Relaxed structures: V3Ir

One point defect at a time was put into V3Ir: V vacancy (next to 8 V); Ir vacancy. The perfect cell has 32 atoms. Its lattice was held, and the atoms relaxed.

V3Ir (Fm-3m), relaxed in r2SCAN+SOC:
{"group": "Fm-3m", "cell": {"a": 5.967}, "sites": [["Ir", "4b", 0, 0, 0.5], ["V", "4a", 0, 0, 0], ["V", "8c", 0.25, 0.25, 0.25]]}

A neutral V vacancy (next to 8 V) in V3Ir (Fm-3m), 32-atom cell, relaxed in r2SCAN:
{"group": "Fm-3m", "cell": {"a": 11.934}, "sites": [["Ir", "8c", 0.25, 0.25, 0.25], ["Ir", "24e", 0, 0, 0.2493], ["V", "4b", 0, 0, 0.5], ["V", "24d", 0, 0.25, 0.25], ["V", "32f", 0.1232, 0.1232, 0.1232], ["V", "32f", 0.1252, 0.1252, 0.3748]]}

A neutral V vacancy (next to 8 V) in V3Ir (Fm-3m), 32-atom cell, relaxed in PBEsol:
{"group": "Fm-3m", "cell": {"a": 11.866}, "sites": [["Ir", "8c", 0.25, 0.25, 0.25], ["Ir", "24e", 0, 0, 0.2495], ["V", "4b", 0, 0, 0.5], ["V", "24d", 0, 0.25, 0.25], ["V", "32f", 0.1233, 0.1233, 0.1233], ["V", "32f", 0.125, 0.125, 0.375]]}

A neutral V vacancy (next to 8 V) in V3Ir (Fm-3m), 32-atom cell, relaxed in r2SCAN+SOC:
{"group": "Fm-3m", "cell": {"a": 11.933}, "sites": [["Ir", "8c", 0.25, 0.25, 0.25], ["Ir", "24e", 0, 0, 0.2494], ["V", "4b", 0, 0, 0.5], ["V", "24d", 0, 0.25, 0.25], ["V", "32f", 0.1232, 0.1232, 0.1232], ["V", "32f", 0.1252, 0.1252, 0.3748]]}

A neutral Ir vacancy in V3Ir (Fm-3m), 32-atom cell, relaxed in r2SCAN:
{"group": "Fm-3m", "cell": {"a": 11.934}, "sites": [["Ir", "4a", 0, 0, 0], ["Ir", "24d", 0, 0.25, 0.25], ["V", "8c", 0.25, 0.25, 0.25], ["V", "24e", 0, 0, 0.249], ["V", "32f", 0.1211, 0.1211, 0.3789], ["V", "32f", 0.1256, 0.1256, 0.1256]]}

A neutral Ir vacancy in V3Ir (Fm-3m), 32-atom cell, relaxed in PBEsol:
{"group": "Fm-3m", "cell": {"a": 11.866}, "sites": [["Ir", "4a", 0, 0, 0], ["Ir", "24d", 0, 0.25, 0.25], ["V", "8c", 0.25, 0.25, 0.25], ["V", "24e", 0, 0, 0.249], ["V", "32f", 0.1213, 0.1213, 0.3787], ["V", "32f", 0.1254, 0.1254, 0.1254]]}

A neutral Ir vacancy in V3Ir (Fm-3m), 32-atom cell, relaxed in r2SCAN+SOC:
{"group": "Fm-3m", "cell": {"a": 11.933}, "sites": [["Ir", "4a", 0, 0, 0], ["Ir", "24d", 0, 0.25, 0.25], ["V", "8c", 0.25, 0.25, 0.25], ["V", "24e", 0, 0, 0.2488], ["V", "32f", 0.1211, 0.1211, 0.3789], ["V", "32f", 0.1256, 0.1256, 0.1256]]}
